Relaxed structures: V6FeNi

In V6FeNi, one Fe atom in 4 was replaced by Cr, Mn or Ga. All runs used one cell of 32 atoms, in which the atoms and the lattice relaxed.

Cr substituting for Fe in V6FeNi (Pm-3), 1 in 4, relaxed in PBE (VASP):
{"group": "Im-3", "cell": {"a": 9.332}, "sites": [["Cr", "2a", 0, 0, 0], ["Fe", "6b", 0, 0, 0.5], ["Ni", "8c", 0.25, 0.25, 0.25], ["V", "24g", 0, 0.2503, 0.1246], ["V", "24g", 0, 0.2505, 0.3769]]}

Mn substituting for Fe in V6FeNi (Pm-3), 1 in 4, relaxed in PBE (VASP):
{"group": "Im-3", "cell": {"a": 9.321}, "sites": [["Fe", "6b", 0, 0, 0.5], ["Mn", "2a", 0, 0, 0], ["Ni", "8c", 0.25, 0.25, 0.25], ["V", "24g", 0, 0.2497, 0.1241], ["V", "24g", 0, 0.2503, 0.3765]]}

Ga substituting for Fe in V6FeNi (Pm-3), 1 in 4, relaxed in PBE (VASP):
{"group": "Im-3", "cell": {"a": 9.352}, "sites": [["Fe", "6b", 0, 0, 0.5], ["Ga", "2a", 0, 0, 0], ["Ni", "8c", 0.25, 0.25, 0.25], ["V", "24g", 0, 0.2508, 0.3764], ["V", "24g", 0, 0.2552, 0.126]]}
